Crystal record: ScIrCu6 (Fm-3m)

This crystal was modelled from ScIrRh6 (Fm-3m) by replacing Rh by Cu.

We optimised the atoms and lattice with plane-wave r2SCAN in our DFT code, keeping the symmetry. For comparison we relaxed it with PBEsol (our DFT code).

Computing times, on virtual CPUs of a shared AMD EPYC server
Method | k-points | One run
r2SCAN (our DFT code) | 9×9×9 | 47 s on 1 CPU
PBEsol (our DFT code) | 9×9×9 | 28 s on 1 CPU
v2-sregTM (VASP) | 9×9×9 | not given
r2SCAN+SOC (our DFT code) | 9×9×9 | 80 s on 1 CPU
HSE06 (our DFT code) | 7×7×7 | 38 s on 6 CPUs
One run is the wall time to compute the 8-atom cell from scratch, at fixed geometry with those k-points, plus any analysis of its bands, orbitals and charges, which differs between methods.

The resistivity is only the part that phonons cause in a perfect, ordered crystal, by the Boltzmann equation with harmonic phonons and no thermal expansion. In tests, half of 74 compounds measured 1.1 to 2 times r2SCAN's value, or 1.2 to 2.1 times PBEsol's, in part from their defects. A quarter measured more, carbides often several times as much, and a few about a third less than was computed. Spin-orbit coupling is left out, and can matter with Ir: in tests with Ta, W, Re, Ir and Pt, leaving it out put the resistivity 4 to 36% low.

The crystal is cubic (Fm-3m). Its primitive cell in extended XYZ format, in Å:
8
Lattice="0 3.7229 3.7229 3.7229 0 3.7229 3.7229 3.7229 0" pbc="T T T"
Sc 0 0 0
Cu 0 1.861 1.861
Cu 1.861 3.723 1.861
Cu 3.723 1.861 1.861
Cu 1.861 0 1.861
Cu 1.861 1.861 3.723
Cu 1.861 1.861 0
Ir 3.723 3.723 3.723

Property | r2SCAN | PBEsol
Formation energy (eV/atom) | −0.032 | −0.024
Volume per atom (Å³) | 12.90 | 12.71
Resistivity from phonons at 300 K (mean over directions), in μΩ cm | 49.1 | 47.9
Bulk modulus (GPa) | n/a | 170

It has no band gap in r2SCAN. It has none in HSE06 either.

At 0 K, r2SCAN finds no imaginary vibration in a supercell of 64 atoms.